Relaxed structures: AgGaSe2

In AgGaSe2, every Se atom was replaced by S or Te. Each began in the structure of AgGaSe2, and the atoms and the lattice relaxed within its symmetry.

AgGaSe2 (I-42d), relaxed in PBE+D3 (CP2K):
{"group": "I-42d", "cell": {"a": 5.998, "c": 11.087}, "sites": [["Ag", "4a", 0, 0, 0], ["Ga", "4b", 0, 0, 0.5], ["Se", "8d", 0.2222, 0.75, 0.625]]}
